Relaxed structures: GeSi3C3Sn

One point defect at a time was put into GeSi3C3Sn: C-on-Si antisite (site 1 of 3); Si-on-Sn antisite; Cu interstitial. The perfect cell has 32 atoms. Its lattice was held, and the atoms relaxed.

GeSi3C3Sn (P3m1), relaxed in PBEsol (VASP):
{"group": "P3m1", "cell": {"a": 3.354, "c": 11.409}, "sites": [["C", "1a", 0, 0, 0.9928], ["C", "1b", "1/3", "2/3", 0.7777], ["C", "1c", "2/3", "1/3", 0.207], ["Ge", "1a", 0, 0, 0.5088], ["Si", "1a", 0, 0, 0.8274], ["Si", "1b", "1/3", "2/3", 0.6119], ["Si", "1c", "2/3", "1/3", 0.0427], ["Sn", "1a", 0, 0, 0.2796]]}

A neutral C-on-Si antisite (site 1 of 3) in GeSi3C3Sn (P3m1), 32-atom cell, relaxed in PBEsol (VASP):
32
Lattice="6.7078 0 0 -3.3539 5.8091 0 0 0 11.4095" pbc="T T T"
C 3.188 0.268 0.01
C 1.826 2.626 0.01
C 4.992 2.882 0.073
Si 3.269 5.76 1.787
Si 3.262 0.016 1.891
Si 1.645 2.817 1.891
Si 4.994 2.883 1.947
C 1.592 4.791 2.426
C -0.045 1.862 2.461
C -1.764 4.839 2.461
C 3.316 1.915 2.563
Si 1.73 4.872 4.336
Si -0.025 1.71 4.36
Si -1.885 4.932 4.36
Si 3.33 1.923 4.451
Ge -1.617 2.939 5.499
Ge 1.572 2.904 5.536
Ge -0.053 5.719 5.536
Ge 3.265 5.758 5.896
Sn -1.628 2.932 8.122
Sn 3.452 0.02 8.176
Sn 1.744 2.979 8.176
C 5.067 1.043 9.04
C 0.027 3.888 9.017
C 3.438 3.866 9.04
Sn 0.227 0.131 9.159
C 2.038 1.176 9.32
C 2.307 1.332 10.768
Si 4.886 0.986 10.907
Si 3.297 3.738 10.907
Si -0.058 3.839 10.898
C 2.981 5.594 11.376

A neutral Si-on-Sn antisite in GeSi3C3Sn (P3m1), 32-atom cell, relaxed in PBEsol (VASP):
{"group": "P3m1", "cell": {"a": 6.708, "c": 11.409}, "sites": [["C", "1a", 0, 0, 0.0066], ["C", "1b", "1/3", "2/3", 0.7913], ["C", "1c", "2/3", "1/3", 0.2222], ["C", "3d", 0.1655, 0.331, 0.2219], ["C", "3d", 0.3102, 0.1551, 0.7889], ["C", "3d", 0.5002, 0.0005, 0.0053], ["Ge", "1a", 0, 0, 0.5194], ["Ge", "3d", 0.0091, 0.5045, 0.4876], ["Si", "1a", 0, 0, 0.1715], ["Si", "1a", 0, 0, 0.7427], ["Si", "1b", "1/3", "2/3", 0.9553], ["Si", "1c", "2/3", "1/3", 0.3884], ["Si", "3d", 0.1544, 0.3087, 0.3883], ["Si", "3d", 0.3313, 0.1656, 0.9552], ["Si", "3d", 0.5001, 0.0001, 0.1721], ["Sn", "3d", 0.0001, 0.5001, 0.7176]]}

A neutral Cu interstitial in GeSi3C3Sn (P3m1), 32-atom cell, relaxed in PBEsol (VASP):
33
Lattice="6.7078 0 0 -3.3539 5.8091 0 0 0 11.4095" pbc="T T T"
C 1.56 2.849 0.07
C 4.906 2.833 0.098
C -0.106 5.736 0.07
C 3.255 5.752 0.079
Si 1.527 2.821 1.931
Si -0.148 5.721 1.931
Si 3.228 5.736 1.946
Si 4.854 2.802 1.977
C 3.187 1.84 2.471
C -0.192 1.858 2.487
C -1.841 4.713 2.487
C 1.562 4.774 2.5
Si 2.51 1.449 4.17
Si 0.223 2.036 4.317
Si -1.479 4.984 4.317
Si 1.724 4.868 4.356
Ge 0.136 0.078 5.634
Ge 4.881 2.818 5.681
Cu 0.139 3.953 5.66
Ge 3.976 0.55 5.807
Ge 2.464 3.168 5.807
Sn 3.247 5.747 8.243
Sn 1.578 2.864 8.252
Sn 4.955 2.861 8.279
Sn -0.085 5.744 8.252
C 1.58 0.912 9.043
C 4.941 0.916 9.085
C -0.087 3.823 9.104
C 3.264 3.821 9.085
Si 1.57 0.907 10.909
Si 4.933 0.91 10.929
Si -0.114 3.807 10.94
Si 3.255 3.818 10.929
